Relaxed structures: Nb8Mn

Films of Nb8Mn with (100) faces were cut to different thicknesses. Each has the bulk's composition, and bare surfaces. The in-plane lattice was held at the bulk's, and all atoms relaxed.

The (100) surface of Nb8Mn (I4/mmm), 4.8 Å film, relaxed in r2SCAN:
9
Lattice="3.24 0 0 0 9.763 0 0 0 16.2789" pbc="T T F"
Nb 0 0 6.731
Nb 0 3.436 6.742
Nb 0 6.327 6.742
Nb 1.62 1.685 8.139
Mn 1.62 4.882 8.139
Nb 1.62 8.078 8.139
Nb 0 0 9.548
Nb 0 3.436 9.537
Nb 0 6.327 9.537

The (100) surface of Nb8Mn (I4/mmm), 4.8 Å film, relaxed in PBEsol:
9
Lattice="3.2132 0 0 0 9.6683 0 0 0 16.2789" pbc="T T F"
Nb 0 0 6.734
Nb 0 3.408 6.742
Nb 0 6.26 6.742
Nb 1.607 1.671 8.139
Mn 1.607 4.834 8.139
Nb 1.607 7.997 8.139
Nb 0 0 9.545
Nb 0 3.408 9.537
Nb 0 6.26 9.537

The (100) surface of Nb8Mn (I4/mmm), 4.8 Å film, relaxed in r2SCAN+rVV10:
9
Lattice="3.2301 0 0 0 9.7376 0 0 0 16.2789" pbc="T T F"
Nb 0 0 6.73
Nb 0 3.424 6.737
Nb 0 6.314 6.737
Nb 1.615 1.685 8.139
Mn 1.615 4.869 8.139
Nb 1.615 8.052 8.139
Nb 0 0 9.549
Nb 0 3.424 9.542
Nb 0 6.314 9.542

The (100) surface of Nb8Mn (I4/mmm), 9.7 Å film, relaxed in r2SCAN:
18
Lattice="3.24 0 0 0 9.763 0 0 0 21.1132" pbc="T T F"
Nb 0 0 6.64
Nb 0 3.587 6.661
Nb 0 6.176 6.661
Nb 1.62 1.662 8.064
Nb 1.62 8.101 8.064
Mn 1.62 4.882 8.156
Nb 0 0 9.718
Nb 0 3.298 9.679
Nb 0 6.465 9.679
Nb 1.62 1.583 11.435
Nb 1.62 4.882 11.395
Nb 1.62 8.18 11.435
Mn 0 0 12.957
Nb 0 3.219 13.049
Nb 0 6.544 13.049
Nb 1.62 1.294 14.453
Nb 1.62 4.882 14.473
Nb 1.62 8.469 14.453

The (100) surface of Nb8Mn (I4/mmm), 9.7 Å film, relaxed in PBEsol:
18
Lattice="3.2132 0 0 0 9.6683 0 0 0 21.1132" pbc="T T F"
Nb 0 0 6.665
Nb 0 3.55 6.692
Nb 0 6.119 6.692
Nb 1.607 1.646 8.088
Nb 1.607 8.023 8.088
Mn 1.607 4.834 8.188
Nb 0 0 9.727
Nb 0 3.266 9.685
Nb 0 6.402 9.685
Nb 1.607 1.568 11.428
Nb 1.607 4.834 11.386
Nb 1.607 8.1 11.428
Mn 0 0 12.925
Nb 0 3.188 13.025
Nb 0 6.48 13.025
Nb 1.607 1.285 14.421
Nb 1.607 4.834 14.448
Nb 1.607 8.384 14.421

The (100) surface of Nb8Mn (I4/mmm), 9.7 Å film, relaxed in r2SCAN+rVV10:
18
Lattice="3.2301 0 0 0 9.7376 0 0 0 21.1132" pbc="T T F"
Nb 0 0 6.641
Nb 0 3.575 6.663
Nb 0 6.163 6.663
Nb 1.615 1.659 8.068
Nb 1.615 8.078 8.068
Mn 1.615 4.869 8.164
Nb 0 0 9.717
Nb 0 3.289 9.681
Nb 0 6.448 9.681
Nb 1.615 1.579 11.432
Nb 1.615 4.869 11.396
Nb 1.615 8.158 11.432
Mn 0 0 12.949
Nb 0 3.21 13.045
Nb 0 6.528 13.045
Nb 1.615 1.294 14.451
Nb 1.615 4.869 14.472
Nb 1.615 8.444 14.451

The (100) surface of Nb8Mn (I4/mmm), 14.5 Å film, relaxed in r2SCAN:
27
Lattice="3.24 0 0 0 9.763 0 0 0 25.9475" pbc="T T F"
Nb 0 0 6.624
Nb 0 3.589 6.62
Nb 0 6.174 6.62
Nb 1.62 1.666 8.038
Nb 1.62 8.097 8.038
Mn 1.62 4.882 8.104
Nb 0 3.295 9.645
Nb 0 6.468 9.645
Nb 0 0 9.704
Nb 1.62 4.882 11.322
Nb 1.62 1.55 11.428
Nb 1.62 8.213 11.428
Mn 0 0 12.974
Nb 0 3.222 12.974
Nb 0 6.541 12.974
Nb 1.62 1.55 14.519
Nb 1.62 8.213 14.519
Nb 1.62 4.882 14.626
Nb 0 0 16.244
Nb 0 3.295 16.302
Nb 0 6.468 16.302
Mn 1.62 4.882 17.844
Nb 1.62 1.666 17.91
Nb 1.62 8.097 17.91
Nb 0 0 19.324
Nb 0 3.589 19.328
Nb 0 6.174 19.328

The (100) surface of Nb8Mn (I4/mmm), 14.5 Å film, relaxed in PBEsol:
27
Lattice="3.2132 0 0 0 9.6683 0 0 0 25.9475" pbc="T T F"
Nb 0 0 6.675
Nb 0 3.552 6.675
Nb 0 6.116 6.675
Nb 1.607 1.651 8.09
Nb 1.607 8.017 8.09
Mn 1.607 4.834 8.156
Nb 0 0 9.737
Nb 0 3.262 9.679
Nb 0 6.407 9.679
Nb 1.607 4.834 11.34
Nb 1.607 1.541 11.437
Nb 1.607 8.127 11.437
Mn 0 0 12.974
Nb 0 3.188 12.974
Nb 0 6.48 12.974
Nb 1.607 1.541 14.511
Nb 1.607 8.127 14.511
Nb 1.607 4.834 14.608
Nb 0 0 16.211
Nb 0 3.262 16.268
Nb 0 6.407 16.268
Mn 1.607 4.834 17.791
Nb 1.607 1.651 17.857
Nb 1.607 8.017 17.857
Nb 0 0 19.272
Nb 0 3.552 19.273
Nb 0 6.116 19.273

The (100) surface of Nb8Mn (I4/mmm), 14.5 Å film, relaxed in r2SCAN+rVV10:
27
Lattice="3.2301 0 0 0 9.7376 0 0 0 25.9475" pbc="T T F"
Nb 0 0 6.632
Nb 0 3.578 6.628
Nb 0 6.16 6.628
Nb 1.615 1.663 8.049
Nb 1.615 8.075 8.049
Mn 1.615 4.869 8.119
Nb 0 0 9.71
Nb 0 3.287 9.654
Nb 0 6.451 9.654
Nb 1.615 4.869 11.327
Nb 1.615 1.546 11.432
Nb 1.615 8.191 11.432
Mn 0 0 12.974
Nb 0 3.213 12.974
Nb 0 6.524 12.974
Nb 1.615 1.546 14.516
Nb 1.615 8.191 14.516
Nb 1.615 4.869 14.62
Nb 0 0 16.238
Nb 0 3.287 16.294
Nb 0 6.451 16.294
Mn 1.615 4.869 17.829
Nb 1.615 1.663 17.898
Nb 1.615 8.075 17.898
Nb 0 0 19.316
Nb 0 3.578 19.319
Nb 0 6.16 19.319

The (100) surface of Nb8Mn (I4/mmm), 19.3 Å film, relaxed in r2SCAN:
36
Lattice="3.24 0 0 0 9.763 0 0 0 30.7818" pbc="T T F"
Nb 0 0 6.61
Nb 0 3.587 6.597
Nb 0 6.176 6.597
Nb 1.62 1.668 8.019
Nb 1.62 8.095 8.019
Mn 1.62 4.882 8.071
Nb 0 3.292 9.625
Nb 0 6.471 9.625
Nb 0 0 9.686
Nb 1.62 4.882 11.291
Nb 1.62 1.551 11.406
Nb 1.62 8.212 11.406
Mn 0 0 12.937
Nb 0 3.221 12.941
Nb 0 6.542 12.941
Nb 1.62 1.548 14.501
Nb 1.62 8.215 14.501
Nb 1.62 4.882 14.597
Nb 0 0 16.184
Nb 0 3.333 16.28
Nb 0 6.43 16.28
Nb 1.62 1.66 17.841
Mn 1.62 4.882 17.845
Nb 1.62 8.103 17.841
Nb 0 3.331 19.376
Nb 0 6.432 19.376
Nb 0 0 19.491
Nb 1.62 4.882 21.096
Nb 1.62 1.589 21.157
Nb 1.62 8.174 21.157
Mn 0 0 22.71
Nb 0 3.214 22.763
Nb 0 6.549 22.763
Nb 1.62 1.294 24.185
Nb 1.62 4.882 24.172
Nb 1.62 8.469 24.185

The (100) surface of Nb8Mn (I4/mmm), 19.3 Å film, relaxed in PBEsol:
36
Lattice="3.2132 0 0 0 9.6683 0 0 0 30.7818" pbc="T T F"
Nb 0 0 6.682
Nb 0 3.548 6.676
Nb 0 6.121 6.676
Nb 1.607 1.651 8.09
Mn 1.607 4.834 8.145
Nb 1.607 8.017 8.09
Nb 0 0 9.742
Nb 0 3.259 9.681
Nb 0 6.409 9.681
Nb 1.607 4.834 11.33
Nb 1.607 1.542 11.437
Nb 1.607 8.126 11.437
Mn 0 0 12.961
Nb 0 3.189 12.963
Nb 0 6.479 12.963
Nb 1.607 1.54 14.517
Nb 1.607 8.128 14.517
Nb 1.607 4.834 14.605
Nb 0 0 16.177
Nb 0 3.294 16.265
Nb 0 6.374 16.265
Nb 1.607 1.645 17.819
Mn 1.607 4.834 17.821
Nb 1.607 8.023 17.819
Nb 0 3.292 19.345
Nb 0 6.376 19.345
Nb 0 0 19.451
Nb 1.607 4.834 21.04
Nb 1.607 1.575 21.101
Nb 1.607 8.093 21.101
Mn 0 0 22.637
Nb 0 3.183 22.691
Nb 0 6.485 22.691
Nb 1.607 1.286 24.106
Nb 1.607 4.834 24.1
Nb 1.607 8.382 24.106

The (100) surface of Nb8Mn (I4/mmm), 19.3 Å film, relaxed in r2SCAN+rVV10:
36
Lattice="3.2301 0 0 0 9.7376 0 0 0 30.7818" pbc="T T F"
Nb 0 0 6.621
Nb 0 3.575 6.611
Nb 0 6.163 6.611
Nb 1.615 1.665 8.035
Nb 1.615 8.073 8.035
Mn 1.615 4.869 8.091
Nb 0 3.283 9.638
Nb 0 6.454 9.638
Nb 0 0 9.697
Nb 1.615 4.869 11.303
Nb 1.615 1.547 11.415
Nb 1.615 8.191 11.415
Mn 0 0 12.942
Nb 0 3.213 12.949
Nb 0 6.524 12.949
Nb 1.615 1.545 14.503
Nb 1.615 8.193 14.503
Nb 1.615 4.869 14.6
Nb 0 0 16.181
Nb 0 3.324 16.278
Nb 0 6.414 16.278
Nb 1.615 1.655 17.833
Mn 1.615 4.869 17.84
Nb 1.615 8.082 17.833
Nb 0 3.322 19.367
Nb 0 6.416 19.367
Nb 0 0 19.479
Nb 1.615 1.585 21.143
Nb 1.615 4.869 21.085
Nb 1.615 8.152 21.143
Mn 0 0 22.69
Nb 0 3.204 22.747
Nb 0 6.534 22.747
Nb 1.615 1.294 24.171
Nb 1.615 4.869 24.161
Nb 1.615 8.444 24.171
